TeAsI (P3m1)

The starting structure is a calculated one from the Alexandria database (agm002136521).

The geometry is from r2SCAN+D3(BJ) (our DFT code, 500 eV cutoff) under symmetry constraints. Single-point runs followed with the hybrid HSE06+D3(BJ) (VASP).

Computing times, on virtual CPUs of a shared AMD EPYC server
Method | k-points | One run
r2SCAN+D3(BJ) (our DFT code) | 8×8×5 | 28 s on 1 CPU
r2SCAN+D3(BJ) (VASP) | 8×8×5 | not given
TASK (VASP) | 8×8×5 | not given
r2SCAN+rVV10 (VASP) | 8×8×5 | not given
DD-RSH-CAM (VASP) | 5×5×3 | not given
HSE06+D3(BJ) (VASP) | 5×5×3 | not given
RPA@r2SCAN (VASP) | n/a | not given
One run is the wall time to compute the 3-atom cell from scratch, at fixed geometry with those k-points, plus any analysis of its bands, orbitals and charges, which differs between methods. One run of DD-RSH-CAM (VASP) leaves out the run for its permittivity. The RPA's time for a cell covers about twenty starts of its program, on the primitive cell and several k-meshes, which count as one run.

Spin-orbit coupling is left out of the properties listed below, though the crystal holds I and Te. The formation energy's elemental references include the I2 molecule. For the thermal conductivity, force constants were fitted to randomly displaced supercells, with k-meshes of their own, for the phonons' Boltzmann equation with three-phonon, four-phonon and isotope scattering. The crystal is perfect, ordered and at its 0 K volume, and conduction and scattering by electrons are left out. With r2SCAN or PBEsol, half of about 90 measured crystals came within a fifth and nine in ten within a factor of 2, not counting the softest and most anharmonic, for which no value is given. In about ten layered crystals, r2SCAN with dispersion was typically 40% too high along the layers, and 0.8 to 2.2 times the measured value across them. A learned potential lacks long-range dipole forces, and is typically 10 to 25% from DFT.

The crystal is trigonal (P3m1). Its primitive cell in fractional coordinates:
a, b, c = 4.043, 4.043, 6.759 Å; α, β, γ = 90°, 90°, 120°
As 0 0 0.003
Te 0.3333 0.6667 0.2302
I 0.6667 0.3333 0.7139

Property | r2SCAN+D3(BJ) | HSE06+D3(BJ)
Band gap (eV) | 1.18 | 1.42
Formation energy (eV/atom) | −0.238 | n/a
Volume per atom (Å³) | 31.89 | n/a
Mean lattice thermal conductivity at 300 K (W/(m K)) | 2.89 | n/a

In r2SCAN+D3(BJ) the gap is indirect; the valence edge is mainly Te p and I p. In VASP, r2SCAN+D3(BJ) gives a mean lattice thermal conductivity at 300 K of 3.15 W/(m K). The machine-learned potential PET-MAD-S 1.6+D3(BJ) disagrees on the mean lattice thermal conductivity at 300 K, giving 4.18 W/(m K). The cohesive energies that follow leave out zero-point motion and spin-orbit coupling. Auxiliary-field quantum Monte Carlo (AFQMC, in our DFT code with VASP) gives a cohesive energy of 2.35 ± 0.05 eV/atom at the r2SCAN+D3(BJ) geometry, while PBEsol gives 2.74, r2SCAN gives 2.25, Hartree-Fock gives 0.16 and the RPA on Hartree-Fock's orbitals gives 1.78.

At 0 K, r2SCAN+D3(BJ) finds no imaginary vibration at the zone centre. The RPA's numerical error is about 5 meV per atom in a crystal with a clear gap and 15 in one without, or at times three times that, so it doesn't resolve smaller differences. In RPA@r2SCAN (VASP), at the r2SCAN+D3(BJ) geometry, this crystal's formation energy from the elements is −0.181 eV/atom.